Orthorhombic La4CuCoO8 from first principles

The starting structure is that of La3NdCu2O8 (P4mm), with the Cu on one of its sites replaced by Co, and Nd replaced by La.

Method
VASP relaxed the atoms and the lattice in PBE+U, with PBE PAW potentials (O, Co, Cu, La), a 520 eV cutoff, Gaussian smearing of 0.05 eV, U = 3.32 eV on Co d and 6×6×2 k-points along the computed cell's own vectors. r2SCAN was run once at that geometry, with no U, from the same starting spins. The spins are collinear and spin–orbit coupling is left out, so no moment has an orbital part. An atom's moment is the part within a sphere round it, so the atoms' moments needn't add up to the cell's. In a test, such moments on V to Ni lay typically 0.2 to 0.4 μB from measured ordered moments. In a test, a search of spin orders like the one below ended with antiparallel spins for three in four known antiferromagnets, and with parallel ones for seven in eight ferromagnets.

Computing times, on virtual CPUs of a shared Intel Xeon server
Method | k-points | Work | Runs | Total CPU time
PBE+U (VASP) | 6×6×2 | 1 cell of 14 atoms, relaxed | 34 | 49 h
r2SCAN (VASP) | 6×6×2 | 1 cell of 14 atoms, fixed geometry | 1 | 5.8 h
A total includes any relaxation, mostly from another method's geometry, and further runs for band edges, spin states, other properties or references, whose cells and meshes can differ.

The relaxed crystal lies within 0.1 Å of the higher symmetry P4/mmm. In a test of crystals so near a higher symmetry, about one in twenty had stopped over 1 meV per atom short of its minimum. In a metal, r2SCAN tends to overstate moments. The PBE+U formation energy is against the pure elements, each relaxed by the same method but with no U on Co. It includes the fitted corrections of Wang et al. (2021) that the Materials Project uses: −0.687 eV for each O and −1.638 eV for each Co. In a test on known compounds, such values lay typically 0.05 eV per atom from measured enthalpies, and over 0.18 in one case of ten. It doesn't show whether the crystal is stable against other compounds.

Structure
The crystal is orthorhombic (Cmmm). Its 14-atom cell in POSCAR format:
La4CuCoO8
1.0
4.0322 0.0109 0
0.0109 4.0322 0
0 0 12.6373
O Co Cu La
8 1 1 4
Direct
0.5007 0.9982 0.2484
0.0007 0.4982 0.7496
0.0007 0.4982 0.2484
0.5007 0.9982 0.7496
0.5007 0.9982 0.999
0.0007 0.4982 0.499
0.5007 0.9982 0.499
0.0007 0.4982 0.999
0.5007 0.4982 0.499
0.0007 0.9982 0.999
0.0007 0.9982 0.6513
0.0007 0.9982 0.3467
0.5007 0.4982 0.8528
0.5007 0.4982 0.1453

Spin moments in μB, in the same order of atoms:
PBE+U: 0.00 0.00 0.00 0.00 0.05 0.09 0.09 0.05 2.60 0.20 0.00 0.00 0.00 0.00
r2SCAN: 0.00 0.00 0.00 0.00 0.05 0.13 0.13 0.05 2.53 0.23 0.00 0.00 0.00 0.00

Results
Net spin moment of the 14-atom cell: PBE+U gives 3.17 μB, r2SCAN gives 3.17 μB
Formation energy: PBE+U gives −3.074 eV/atom
Volume: PBE+U gives 14.68 Å³ per atom

In PBE+U the state given has parallel spins, and no gap or one of under 0.1 eV. Its spins started with sizes of 0.6 μB on Co and 1 μB on Cu. The crystal was first relaxed from a start with parallel spins, and two other patterns of signs were then tried at that geometry. The first state was taken further. The nearest other had antiparallel spins that cancel, and lay 19 meV per atom of Co above it. An order that wasn't tried may lie lower. While the symmetry was kept, the lowest of these states had partly filled d levels and no gap. So it was relaxed again with no symmetry, which lets the d orbitals fill otherwise. That lowered it by 44 meV per atom, and gave the structure and values here. The orders weren't compared again. Any distortions of under 0.02 Å were then averaged out. The crystal started in the space group P4mm and ended in Cmmm. That change may belong to this one state at 0 K, and need not be seen in a sample.